Relaxed structures: Ba6PdN

One point defect at a time was put into Ba6PdN: Ba vacancy (14-fold site); H interstitial. The perfect cell has 32 atoms. Its lattice was held, and the atoms relaxed.

A neutral Ba vacancy (14-fold site) in Ba6PdN (C2/m), 32-atom cell, relaxed in r2SCAN:
31
Lattice="-6.2398 6.821 7.1369 6.2398 6.821 -7.1369 -9.0868 -6.821 -7.1193" pbc="T T T"
Ba -2.994 4.89 -9.079
Ba -6.864 -1.964 -8.896
Ba -6.864 1.964 -8.896
Pd -5.31 0 -7.11
Pd 6.206 6.821 -7.102
Ba -3.719 -1.925 -5.298
Ba -3.719 1.925 -5.298
Ba 0.275 4.91 -5.254
Ba -7.527 -4.954 -5.176
Ba -7.527 4.954 -5.176
Ba -3.963 6.821 -5.206
Ba -7.933 0 -5.131
Ba 3.782 6.821 -4.736
N -6.126 6.821 -3.812
N -2.642 0 -3.645
N -10.339 0 -3.504
N 1.311 6.821 -3.532
Ba -12.671 0 -1.976
Ba -4.987 0 -2.028
Ba -1.222 6.821 -2.017
Ba -9.234 1.931 -1.942
Ba -5.602 4.983 -1.946
Ba -5.602 8.658 -1.946
Ba -1.593 1.957 -1.837
Ba -1.593 11.685 -1.837
Pd -7.57 0 -0.074
Pd -3.915 6.821 -0.022
Ba -5.965 1.911 1.883
Ba -2.341 4.903 1.857
Ba -2.341 8.739 1.857
Ba -6.546 6.821 2.063

A neutral Ba vacancy (14-fold site) in Ba6PdN (C2/m), 32-atom cell, relaxed in PBEsol:
31
Lattice="-6.1057 6.5712 7.0217 6.1057 6.5712 -7.0217 -8.8805 -6.5712 -6.9947" pbc="T T T"
Ba -2.936 4.68 -8.941
Ba -6.739 -1.909 -8.793
Ba -6.739 1.909 -8.793
Pd -5.143 0 -7.037
Pd 6.082 6.571 -6.999
Ba -3.604 -1.888 -5.219
Ba -3.604 1.888 -5.219
Ba 0.297 4.725 -5.151
Ba -7.323 -4.717 -5.117
Ba -7.668 0 -5.128
Ba -7.323 4.717 -5.117
Ba -3.844 6.571 -5.11
Ba 3.835 6.571 -4.619
N -6.009 6.571 -3.745
N -2.563 0 -3.585
N 1.468 6.571 -3.599
N -10.187 0 -3.383
Ba -4.948 0 -2.004
Ba -12.409 0 -1.893
Ba -9.042 1.891 -1.919
Ba -5.533 4.761 -1.89
Ba -1.397 6.571 -1.858
Ba -5.533 8.381 -1.89
Ba -1.594 1.917 -1.803
Ba -1.594 11.225 -1.803
Pd -7.414 0 -0.065
Pd -3.871 6.571 0.019
Ba -5.809 1.846 1.87
Ba -2.284 4.693 1.873
Ba -2.284 8.45 1.873
Ba -6.351 6.571 2.063

A neutral H interstitial in Ba6PdN (C2/m), 32-atom cell, relaxed in r2SCAN:
33
Lattice="-6.2398 6.821 7.1369 6.2398 6.821 -7.1369 -9.0868 -6.821 -7.1193" pbc="T T T"
Ba -2.528 -0.026 -9.149
Ba -6.777 1.884 -9.055
Ba -2.942 4.787 -9.081
Ba -6.718 -1.974 -8.999
Pd -1.378 6.669 -7.154
Pd -5.236 0.023 -7.106
Pd -9.035 6.707 -7.144
Ba -7.484 -4.961 -5.269
Ba -3.672 -1.941 -5.26
Ba 0.207 4.781 -5.256
Ba -3.791 2.039 -5.18
Ba -7.438 4.764 -5.23
Ba -4.043 6.605 -5.157
Ba -7.916 -0.11 -5.121
Ba 3.607 6.745 -5.142
H -4.972 4.282 -4.546
N -10.272 -0.079 -3.58
N 1.265 6.746 -3.582
N -2.555 -0.102 -3.535
N -6.524 6.881 -3.511
Ba -12.604 -0.059 -2.05
Ba -4.915 -0.129 -2.005
Ba -5.319 4.782 -1.988
Ba -1.09 6.738 -2.035
Ba -9.158 1.829 -1.87
Ba -1.464 1.83 -1.873
Ba -5.343 8.7 -1.932
Ba -1.481 11.609 -1.921
Pd -3.799 6.766 -0.031
Ba -6.097 1.845 1.834
Ba -2.296 4.808 1.828
Ba -2.236 8.691 1.858
Ba -6.528 6.799 1.977

A neutral H interstitial in Ba6PdN (C2/m), 32-atom cell, relaxed in PBEsol:
33
Lattice="-6.1057 6.5712 7.0217 6.1057 6.5712 -7.0217 -8.8805 -6.5712 -6.9947" pbc="T T T"
Ba -2.495 -0.043 -8.97
Ba -6.566 -1.944 -8.86
Ba -6.616 1.845 -8.907
Ba -2.868 4.583 -8.932
Pd -5.118 -0.001 -6.992
Pd -1.34 6.438 -7.039
Pd -8.835 6.468 -7.021
Ba -7.34 -4.734 -5.16
Ba -3.595 -1.925 -5.152
Ba 0.187 4.58 -5.155
Ba -7.706 -0.099 -5.065
Ba -3.667 1.962 -5.107
Ba -7.271 4.565 -5.134
Ba -3.928 6.413 -5.095
Ba 3.548 6.488 -5.095
H -4.841 4.149 -4.476
N -10.049 -0.075 -3.502
N -2.485 -0.111 -3.493
N 1.231 6.502 -3.526
N -6.393 6.635 -3.439
Ba -12.339 -0.054 -1.963
Ba -5.191 4.584 -1.968
Ba -1.093 6.487 -1.964
Ba -4.836 -0.106 -1.946
Ba -8.939 1.801 -1.86
Ba -1.432 1.795 -1.867
Ba -5.237 8.424 -1.883
Ba -1.455 11.146 -1.892
Pd -3.708 6.515 -0.025
Ba -5.955 1.81 1.832
Ba -2.235 4.599 1.821
Ba -2.199 8.404 1.845
Ba -6.342 6.509 1.929
